Hexagonal Co6Zn5Al2 from first principles

The starting structure is that of Li4Cu6Al3 (P63/mmc), with Cu replaced by Co, the Al on one of its sites replaced by Zn, and Li replaced by Zn.

VASP relaxed the atoms and the lattice in PBE, with PBE PAW potentials (Al, Co, Zn), a 520 eV cutoff, Gaussian smearing of 0.1 eV and 6×6×2 k-points along the computed cell's own vectors. The spins are collinear and spin–orbit coupling is left out, so no moment has an orbital part. An atom's moment is the part within a sphere round it, so the atoms' moments needn't add up to the cell's. In a test, such moments on V to Ni lay typically 0.2 to 0.4 μB from measured ordered moments. In a test, a search of spin orders like the one below ended with antiparallel spins for three in four known antiferromagnets, and with parallel ones for seven in eight ferromagnets.

Computing times, on virtual CPUs of a shared Intel Xeon server
Method | k-points | Work | Runs | Total CPU time
PBE (VASP) | 6×6×2 | 1 cell of 26 atoms, relaxed | 7 | 9.4 h
A total includes any relaxation, mostly from another method's geometry, and further runs for band edges, spin states, other properties or references, whose cells and meshes can differ.

The PBE formation energy is against the pure elements, each relaxed by the same method, and has no fitted corrections. In a test on known compounds, such values lay typically 0.05 eV per atom from measured enthalpies, and over 0.18 in one case of ten. It doesn't show whether the crystal is stable against other compounds.

The crystal is hexagonal (P63/mmc). Its 26-atom cell in JSON:
{"lattice_angstrom": [[4.804, 0.0, 0.0], [-2.402, 4.1604, 0.0], [0.0, 0.0, 16.956]], "species": ["Al", "Al", "Al", "Al", "Co", "Co", "Co", "Co", "Co", "Co", "Co", "Co", "Co", "Co", "Co", "Co", "Zn", "Zn", "Zn", "Zn", "Zn", "Zn", "Zn", "Zn", "Zn", "Zn"], "fractional": [[0.6667, 0.3333, 0.1704], [0.3333, 0.6667, 0.8296], [0.3333, 0.6667, 0.6704], [0.6667, 0.3333, 0.3296], [0.3368, 0.1684, 0.6193], [0.6632, 0.8316, 0.3807], [0.8316, 0.1684, 0.6193], [0.6632, 0.8316, 0.1193], [0.1684, 0.8316, 0.3807], [0.3368, 0.1684, 0.8807], [0.8316, 0.6632, 0.6193], [0.1684, 0.8316, 0.1193], [0.1684, 0.3368, 0.3807], [0.8316, 0.1684, 0.8807], [0.1684, 0.3368, 0.1193], [0.8316, 0.6632, 0.8807], [0.6667, 0.3333, 0.0173], [0.3333, 0.6667, 0.9827], [0.3333, 0.6667, 0.5173], [0.6667, 0.3333, 0.4827], [0.6667, 0.3333, 0.75], [0.3333, 0.6667, 0.25], [0.0, 0.0, 0.75], [0.0, 0.0, 0.25], [0.0, 0.0, 0.5], [0.0, 0.0, 0.0]]}

Spin moments in μB, in the same order of atoms:
PBE: 0.02 0.02 −0.02 −0.02 1.28 1.28 1.28 −1.28 1.28 −1.28 1.28 −1.28 1.28 −1.28 −1.28 −1.28 0.01 0.01 −0.01 −0.01 0.00 0.00 0.00 0.00 −0.02 0.02

Net spin moment of the 26-atom cell: PBE gives 0.00 μB
Formation energy: PBE gives −0.069 eV/atom
Volume: PBE gives 13.03 Å³ per atom

In PBE the state given has antiparallel spins that cancel, and no gap or one of under 0.1 eV. Its spins started with sizes of 2.5 μB on Co. The crystal was first relaxed from a start with parallel spins, and two other patterns of signs were then tried at that geometry. The lower lay 10 meV per atom of Co below the first state, so it was relaxed in its turn and is the one given. The first had parallel spins, with a net moment of 13.88 μB for this cell. An order that wasn't tried may lie lower. The relaxation kept the symmetry of the atoms and their starting spins. Any distortions of under 0.02 Å were then averaged out.